Relaxed structures: TiPt8

Films of TiPt8 with (001) faces were cut to different thicknesses. Each has the bulk's composition, and bare surfaces. The in-plane lattice was held at the bulk's, and all atoms relaxed.

TiPt8 (I4/mmm), relaxed in PBE:
{"group": "I4/mmm", "cell": {"a": 8.409, "c": 3.942}, "sites": [["Pt", "8h", 0.1619, 0.1619, 0.5], ["Pt", "8i", 0, 0.329, 0], ["Ti", "2a", 0, 0, 0]]}

The (001) surface of TiPt8 (I4/mmm), 3.9 Å film, relaxed in PBE:
18
Lattice="8.4093 0 0 0 8.4093 0 0 0 14.9711" pbc="T T F"
Pt 1.43 1.43 6.462
Pt 6.979 1.43 6.462
Pt 1.43 6.979 6.462
Pt 6.979 6.979 6.462
Pt 4.205 1.507 6.585
Pt 1.507 4.205 6.585
Pt 6.902 4.205 6.585
Pt 4.205 6.902 6.585
Ti 4.205 4.205 6.872
Ti 0 0 8.099
Pt 2.698 0 8.386
Pt 5.711 0 8.386
Pt 0 2.698 8.386
Pt 0 5.711 8.386
Pt 2.774 2.774 8.509
Pt 5.635 2.774 8.509
Pt 2.774 5.635 8.509
Pt 5.635 5.635 8.509

The (001) surface of TiPt8 (I4/mmm), 5.9 Å film, relaxed in PBE:
27
Lattice="8.4093 0 0 0 8.4093 0 0 0 16.9422" pbc="T T F"
Pt 1.376 1.376 6.498
Pt 7.033 1.376 6.498
Pt 1.376 7.033 6.498
Pt 7.033 7.033 6.498
Pt 4.205 1.432 6.603
Pt 1.432 4.205 6.603
Pt 6.977 4.205 6.603
Pt 4.205 6.977 6.603
Ti 4.205 4.205 6.679
Ti 0 0 8.471
Pt 2.688 0 8.471
Pt 5.721 0 8.471
Pt 0 2.688 8.471
Pt 2.818 2.818 8.471
Pt 5.592 2.818 8.471
Pt 2.818 5.592 8.471
Pt 5.592 5.592 8.471
Pt 0 5.721 8.471
Pt 4.205 1.432 10.34
Pt 1.432 4.205 10.34
Ti 4.205 4.205 10.263
Pt 6.977 4.205 10.34
Pt 4.205 6.977 10.34
Pt 1.376 1.376 10.444
Pt 7.033 1.376 10.444
Pt 1.376 7.033 10.444
Pt 7.033 7.033 10.444

The (001) surface of TiPt8 (I4/mmm), 7.9 Å film, relaxed in PBE:
36
Lattice="8.4093 0 0 0 8.4093 0 0 0 18.9133" pbc="T T F"
Pt 1.375 1.375 6.526
Pt 7.034 1.375 6.526
Pt 1.375 7.034 6.526
Pt 7.034 7.034 6.526
Pt 4.205 1.422 6.579
Pt 1.422 4.205 6.579
Pt 6.988 4.205 6.579
Pt 4.205 6.988 6.579
Ti 4.205 4.205 6.652
Ti 0 0 8.345
Pt 2.843 2.843 8.445
Pt 5.566 2.843 8.445
Pt 2.843 5.566 8.445
Pt 5.566 5.566 8.445
Pt 2.743 0 8.499
Pt 5.666 0 8.499
Pt 0 2.743 8.499
Pt 0 5.666 8.499
Pt 4.205 1.461 10.414
Pt 1.461 4.205 10.414
Pt 6.948 4.205 10.414
Pt 4.205 6.948 10.414
Pt 1.362 1.362 10.469
Pt 7.048 1.362 10.469
Pt 1.362 7.048 10.469
Pt 7.048 7.048 10.469
Ti 4.205 4.205 10.568
Ti 0 0 12.261
Pt 2.783 0 12.334
Pt 5.626 0 12.334
Pt 0 2.783 12.334
Pt 0 5.626 12.334
Pt 2.83 2.83 12.387
Pt 5.579 2.83 12.387
Pt 2.83 5.579 12.387
Pt 5.579 5.579 12.387
